Relaxed structures: GaAs

One point defect at a time was put into GaAs: As vacancy; As-on-Ga antisite. The perfect cell has 32 atoms. Its lattice was held, and the atoms relaxed.

A neutral As vacancy in GaAs (F-43m), 32-atom cell, spin-polarized, relaxed in PBEsol (VASP):
{"group": "I-43m", "cell": {"a": 11.322}, "sites": [["As", "6b", 0, 0, 0.5], ["As", "24g", 0.0004, 0.2464, 0.2464], ["Ga", "8c", 0.1117, 0.1117, 0.1117], ["Ga", "24g", 0.1261, 0.3735, 0.3735]]}

A neutral As-on-Ga antisite in GaAs (F-43m), 32-atom cell, relaxed in PBEsol (VASP):
{"group": "I-43m", "cell": {"a": 11.322}, "sites": [["As", "2a", 0, 0, 0], ["As", "8c", 0.1317, 0.1317, 0.8683], ["As", "24g", 0.1243, 0.1243, 0.3751], ["Ga", "6b", 0, 0, 0.5], ["Ga", "24g", 0.0008, 0.2518, 0.2518]]}
